Computed properties of La2CrAl3 (P63/mmc)

The starting structure is a calculated one from the Alexandria database (agm002251236).

Method
We optimised the atoms and lattice with plane-wave r2SCAN in our DFT code, keeping the symmetry. We then ran the hybrid HSE06 (our DFT code) on the result. For comparison we relaxed it with PBEsol (our DFT code).

Computing times, on virtual CPUs of a shared AMD EPYC server
Method | k-points | One run
r2SCAN (our DFT code) | 6×6×4 | 92 s on 1 CPU
r2SCAN (VASP) | 6×6×4 | not given
PBEsol (our DFT code) | 6×6×4 | 49 s on 1 CPU
r2SCAN+rVV10 (our DFT code) | 6×6×4 | 53 s on 4 CPUs
HSE06 (our DFT code) | 6×6×4 | 64 s on 8 CPUs
PBEsol+DMFT (w2dynamics) | 6×6×4 | not given
One run is the wall time to compute the 12-atom cell from scratch, at fixed geometry with those k-points, plus any analysis of its bands, orbitals and charges, which differs between methods. DMFT's k-points and times are for primitive cells, which can have fewer atoms, and one run covers its bands and all the iterations of its loop.

r2SCAN tends to overstate a metal's moments. HSE06 tends to make a metal's bands too wide and its moments too large, so a GGA is often nearer to measurement. The density of states is a broadened average over interpolated bands, and can be 20% or more from the value at the Fermi level itself. Bulk La2CrAl3 was computed with parallel spins. At its relaxed geometry under PBEsol, the lower of two antiparallel starts ends within 15 meV per magnetic atom, so the true order is left open. That test may not hold for r2SCAN, which finds much larger moments.

Properties
Property | r2SCAN | HSE06 | PBEsol
Formation energy (eV/atom) | −0.389 | n/a | −0.259
Spin moment per atom (μB) | 0.56 | 0.59 | 0.40
Volume per atom (Å³) | 22.54 | n/a | 21.27
Bulk modulus (GPa) | n/a | n/a | 69
Density of states within 0.4 eV of E_F (states/eV per atom) | 0.59 | 0.45 | 0.71

It has no band gap in r2SCAN. It has none in HSE06 either. Dynamical mean-field theory (PBEsol+DMFT in w2dynamics; U = 4.5 eV and J = 0.7 eV on Cr d; no 4f states) describes the paramagnet at 600 K. Such results depend on U and J. The paramagnet is a metal whose carriers scatter off the localised d electrons of Cr, so no mass enhancement is given. It has unscreened d moments of up to 4.0 μB.

Stability
At 0 K, PBEsol finds no imaginary vibration at the zone centre.

Structure
The crystal is hexagonal (P63/mmc). Its primitive cell in extended XYZ format, in Å:
12
Lattice="5.8423 0 0 -2.9212 5.0596 0 0 0 9.1514" pbc="T T T"
Al 2.921 3.406 2.288
Al 0 1.654 6.864
Al -1.489 4.233 6.864
Al 4.41 0.827 2.288
Al 1.432 0.827 2.288
Al 1.489 4.233 6.864
Cr 0 0 0
Cr 0 0 4.576
La 0 3.373 0.6
La 2.921 1.687 8.552
La 2.921 1.687 5.175
La 0 3.373 3.976